Relaxed structures: Zr2AuAg

In Zr2AuAg, every Zr atom was replaced by Sc, Ti, Hf or Ta. Each began in the structure of Zr2AuAg, and the atoms and the lattice relaxed within its symmetry.

Zr2AuAg (Pmma), relaxed in PBEsol (VASP):
{"group": "Pmma", "cell": {"a": 4.913, "b": 4.911, "c": 6.408}, "sites": [["Ag", "2e", 0.25, 0, 0.6135], ["Au", "2f", 0.25, 0.5, 0.3746], ["Zr", "2e", 0.25, 0, 0.1439], ["Zr", "2f", 0.25, 0.5, 0.8492]]}

Sc2AuAg (Pmma), relaxed in PBEsol (VASP):
{"group": "Pmma", "cell": {"a": 5.035, "b": 5.024, "c": 6.212}, "sites": [["Ag", "2e", 0.25, 0, 0.6237], ["Au", "2f", 0.25, 0.5, 0.3581], ["Sc", "2e", 0.25, 0, 0.1609], ["Sc", "2f", 0.25, 0.5, 0.8305]]}

Ti2AuAg (Pmma), relaxed in PBEsol (VASP):
{"group": "Pmma", "cell": {"a": 4.611, "b": 4.61, "c": 6.154}, "sites": [["Ag", "2e", 0.25, 0, 0.6273], ["Au", "2f", 0.25, 0.5, 0.3602], ["Ti", "2e", 0.25, 0, 0.1284], ["Ti", "2f", 0.25, 0.5, 0.8662]]}

Hf2AuAg (Pmma), relaxed in PBEsol (VASP):
{"group": "Pmma", "cell": {"a": 4.844, "b": 4.842, "c": 6.383}, "sites": [["Ag", "2e", 0.25, 0, 0.6153], ["Au", "2f", 0.25, 0.5, 0.3734], ["Hf", "2e", 0.25, 0, 0.1417], ["Hf", "2f", 0.25, 0.5, 0.8519]]}

Ta2AuAg (Pmma), unstable to distortion according to a learned potential, relaxed in PBEsol (VASP):
{"group": "Pmma", "cell": {"a": 4.79, "b": 4.79, "c": 6.004}, "sites": [["Ag", "2e", 0.25, 0, 0.6141], ["Au", "2f", 0.25, 0.5, 0.3737], ["Ta", "2e", 0.25, 0, 0.112], ["Ta", "2f", 0.25, 0.5, 0.8673]]}

Ti2AuAg (Pmma), held on the lattice of Zr2AuAg, relaxed in r2SCAN (VASP):
{"group": "Pmma", "cell": {"a": 4.963, "b": 4.962, "c": 6.475}, "sites": [["Ag", "2e", 0.25, 0, 0.6272], ["Au", "2f", 0.25, 0.5, 0.3515], ["Ti", "2e", 0.25, 0, 0.1289], ["Ti", "2f", 0.25, 0.5, 0.8637]]}

Ti2AuAg (Pmma), held on the lattice of Zr2AuAg, relaxed in PBEsol (VASP):
{"group": "Pmma", "cell": {"a": 4.912, "b": 4.911, "c": 6.408}, "sites": [["Ag", "2e", 0.25, 0, 0.6268], ["Au", "2f", 0.25, 0.5, 0.3536], ["Ti", "2e", 0.25, 0, 0.1299], ["Ti", "2f", 0.25, 0.5, 0.8636]]}
